Relaxed structures: SnGeS2Se2

Sheets with different numbers of (001) layers were taken from layered SnGeS2Se2, stacked as in the bulk. Indices refer to the conventional cell of the ordered crystal (P21/m). On the hexagonal axes of the simpler crystal in which Ge and Sn aren't told apart, (001) is of the type {0001}. Each sheet stands free in vacuum, and its atoms and in-plane lattice relaxed.

A sheet of SnGeS2Se2 (P21/m), 1 layer, relaxed in r2SCAN+rVV10:
6
Lattice="3.622 0 0 0 6.2835 0 0 0 16.0237" pbc="T T F"
Se 2.716 0.467 6.521
Se 0.905 3.75 6.542
Sn 0.905 1.593 8.107
Ge 2.716 4.731 8.059
S 2.716 2.754 9.511
S 0.905 5.686 9.461

A sheet of SnGeS2Se2 (P21/m), 1 layer, relaxed in rVV10:
6
Lattice="3.7007 0 0 0 6.4055 0 0 0 16.0237" pbc="T T F"
Se 2.776 0.48 6.484
Se 0.925 3.822 6.501
Sn 0.925 1.623 8.112
Ge 2.776 4.822 8.062
S 2.776 2.804 9.545
S 0.925 5.798 9.497

A sheet of SnGeS2Se2 (P21/m), 2 layers, relaxed in r2SCAN+rVV10:
12
Lattice="3.6281 0 0 0 6.2888 0 0 0 21.7973" pbc="T T F"
Se 2.721 0.486 6.432
Se 0.907 3.773 6.449
Sn 0.907 1.614 8.015
Ge 2.721 4.752 7.966
S 2.721 2.777 9.411
S 0.907 5.712 9.373
S 2.721 0.683 12.424
S 0.907 3.618 12.386
Ge 0.907 1.643 13.831
Sn 2.721 4.781 13.782
Se 2.721 2.621 15.348
Se 0.907 5.908 15.365

A sheet of SnGeS2Se2 (P21/m), 2 layers, relaxed in rVV10:
12
Lattice="3.7171 0 0 0 6.4282 0 0 0 21.7973" pbc="T T F"
Se 2.788 0.484 6.48
Se 0.929 3.846 6.494
Sn 0.929 1.636 8.096
Ge 2.788 4.842 8.055
S 2.788 2.819 9.52
S 0.929 5.835 9.496
S 2.788 0.701 12.302
S 0.929 3.717 12.277
Ge 0.929 1.694 13.742
Sn 2.788 4.9 13.701
Se 2.788 2.69 15.303
Se 0.929 6.052 15.318

A sheet of SnGeS2Se2 (P21/m), 3 layers, relaxed in r2SCAN+rVV10:
18
Lattice="3.6283 0 0 0 6.2892 0 0 0 27.8357" pbc="T T F"
Se 2.721 0.473 6.363
Se 0.907 3.76 6.379
Sn 0.907 1.601 7.946
Ge 2.721 4.739 7.897
S 2.721 2.766 9.342
S 0.907 5.7 9.304
S 2.721 0.697 12.348
S 0.907 3.631 12.312
Sn 2.721 4.797 13.707
Ge 0.907 1.657 13.756
Se 2.721 2.638 15.278
Se 0.907 5.926 15.289
Se 2.721 0.568 18.48
Se 0.907 3.855 18.494
Ge 2.721 4.839 20.015
Sn 0.907 1.697 20.064
S 0.907 5.794 21.417
S 2.721 2.86 21.465

A sheet of SnGeS2Se2 (P21/m), 3 layers, relaxed in rVV10:
18
Lattice="3.7193 0 0 0 6.4323 0 0 0 27.8357" pbc="T T F"
Se 2.789 0.484 6.473
Se 0.93 3.846 6.486
Ge 2.789 4.844 8.046
Sn 0.93 1.636 8.09
S 2.789 2.821 9.513
S 0.93 5.837 9.487
S 2.789 0.711 12.296
S 0.93 3.725 12.274
Ge 0.93 1.701 13.739
Sn 2.789 4.913 13.691
Se 2.789 2.705 15.305
Se 0.93 6.065 15.308
Se 2.789 0.581 18.317
Se 0.93 3.935 18.321
Sn 0.93 1.728 19.941
Ge 2.789 4.945 19.885
S 0.93 5.923 21.321
S 2.789 2.918 21.364

A sheet of SnGeS2Se2 (P21/m), 4 layers, relaxed in r2SCAN+rVV10:
24
Lattice="3.6294 0 0 0 6.2902 0 0 0 33.6093" pbc="T T F"
Se 2.722 0.481 6.229
Se 0.907 3.768 6.246
Sn 0.907 1.609 7.813
Ge 2.722 4.747 7.762
S 2.722 2.773 9.209
S 0.907 5.708 9.17
S 2.722 0.7 12.248
S 0.907 3.635 12.212
Sn 2.722 4.8 13.607
Ge 0.907 1.66 13.656
Se 2.722 2.641 15.179
Se 0.907 5.93 15.19
Se 2.722 0.571 18.419
Se 0.907 3.86 18.43
Sn 0.907 1.701 20.002
Ge 2.722 4.841 19.953
S 2.722 2.866 21.398
S 0.907 5.801 21.361
S 2.722 0.793 24.44
S 0.907 3.728 24.4
Ge 0.907 1.754 25.847
Sn 2.722 4.892 25.797
Se 2.722 2.733 27.364
Se 0.907 6.02 27.381
